Relaxed structures: Sc2InGaO6

In Sc2InGaO6, every O atom was replaced by S or Se. Each began in the structure of Sc2InGaO6, and the atoms and the lattice relaxed within its symmetry.

Sc2InGaO6 (P-6m2), unstable to distortion according to a learned potential, relaxed in PBE (Quantum ESPRESSO):
{"group": "P-6m2", "cell": {"a": 3.435, "c": 12.04}, "sites": [["Ga", "1f", "2/3", "1/3", 0.5], ["In", "1c", "1/3", "2/3", 0], ["O", "1a", 0, 0, 0], ["O", "1b", 0, 0, 0.5], ["O", "2h", "1/3", "2/3", 0.1826], ["O", "2i", "2/3", "1/3", 0.3393], ["Sc", "2g", 0, 0, 0.2629]]}

Sc2InGaO6 (P-6m2), unstable to distortion according to a learned potential, relaxed in TPSS (VASP):
{"group": "P-6m2", "cell": {"a": 3.442, "c": 11.923}, "sites": [["Ga", "1f", "2/3", "1/3", 0.5], ["In", "1c", "1/3", "2/3", 0], ["O", "1a", 0, 0, 0], ["O", "1b", 0, 0, 0.5], ["O", "2h", "1/3", "2/3", 0.1835], ["O", "2i", "2/3", "1/3", 0.3397], ["Sc", "2g", 0, 0, 0.2636]]}

Sc2InGaO6 (P-6m2), unstable to distortion according to a learned potential, relaxed in LDA (SIESTA):
{"group": "P-6m2", "cell": {"a": 3.398, "c": 11.695}, "sites": [["Ga", "1f", "2/3", "1/3", 0.5], ["In", "1c", "1/3", "2/3", 0], ["O", "1a", 0, 0, 0], ["O", "1b", 0, 0, 0.5], ["O", "2h", "1/3", "2/3", 0.1842], ["O", "2i", "2/3", "1/3", 0.3382], ["Sc", "2g", 0, 0, 0.2633]]}

Sc2InGaS6 (P-6m2), unstable to distortion according to a learned potential, relaxed in PBE (Quantum ESPRESSO):
{"group": "P-6m2", "cell": {"a": 4.107, "c": 15.333}, "sites": [["Ga", "1f", "2/3", "1/3", 0.5], ["In", "1c", "1/3", "2/3", 0], ["S", "1a", 0, 0, 0], ["S", "1b", 0, 0, 0.5], ["S", "2h", "1/3", "2/3", 0.1768], ["S", "2i", "2/3", "1/3", 0.3383], ["Sc", "2g", 0, 0, 0.259]]}

Sc2InGaS6 (P-6m2), unstable to distortion according to a learned potential, relaxed in TPSS (VASP):
{"group": "P-6m2", "cell": {"a": 4.104, "c": 15.283}, "sites": [["Ga", "1f", "2/3", "1/3", 0.5], ["In", "1c", "1/3", "2/3", 0], ["S", "1a", 0, 0, 0], ["S", "1b", 0, 0, 0.5], ["S", "2h", "1/3", "2/3", 0.1764], ["S", "2i", "2/3", "1/3", 0.3387], ["Sc", "2g", 0, 0, 0.259]]}

Sc2InGaS6 (P-6m2), unstable to distortion according to a learned potential, relaxed in LDA (SIESTA):
{"group": "P-6m2", "cell": {"a": 4.061, "c": 14.882}, "sites": [["Ga", "1f", "2/3", "1/3", 0.5], ["In", "1c", "1/3", "2/3", 0], ["S", "1a", 0, 0, 0], ["S", "1b", 0, 0, 0.5], ["S", "2h", "1/3", "2/3", 0.1775], ["S", "2i", "2/3", "1/3", 0.3376], ["Sc", "2g", 0, 0, 0.2594]]}

Sc2InGaSe6 (P-6m2), unstable to distortion according to a learned potential, relaxed in PBE (Quantum ESPRESSO):
{"group": "P-6m2", "cell": {"a": 4.324, "c": 16.241}, "sites": [["Ga", "1f", "2/3", "1/3", 0.5], ["In", "1c", "1/3", "2/3", 0], ["Sc", "2g", 0, 0, 0.2578], ["Se", "1a", 0, 0, 0], ["Se", "1b", 0, 0, 0.5], ["Se", "2h", "1/3", "2/3", 0.1765], ["Se", "2i", "2/3", "1/3", 0.3367]]}

Sc2InGaSe6 (P-6m2), unstable to distortion according to a learned potential, relaxed in TPSS (VASP):
{"group": "P-6m2", "cell": {"a": 4.314, "c": 16.182}, "sites": [["Ga", "1f", "2/3", "1/3", 0.5], ["In", "1c", "1/3", "2/3", 0], ["Sc", "2g", 0, 0, 0.2579], ["Se", "1a", 0, 0, 0], ["Se", "1b", 0, 0, 0.5], ["Se", "2h", "1/3", "2/3", 0.1759], ["Se", "2i", "2/3", "1/3", 0.3373]]}

Sc2InGaSe6 (P-6m2), unstable to distortion according to a learned potential, relaxed in LDA (SIESTA):
{"group": "P-6m2", "cell": {"a": 4.271, "c": 15.739}, "sites": [["Ga", "1f", "2/3", "1/3", 0.5], ["In", "1c", "1/3", "2/3", 0], ["Sc", "2g", 0, 0, 0.2583], ["Se", "1a", 0, 0, 0], ["Se", "1b", 0, 0, 0.5], ["Se", "2h", "1/3", "2/3", 0.1765], ["Se", "2i", "2/3", "1/3", 0.3364]]}
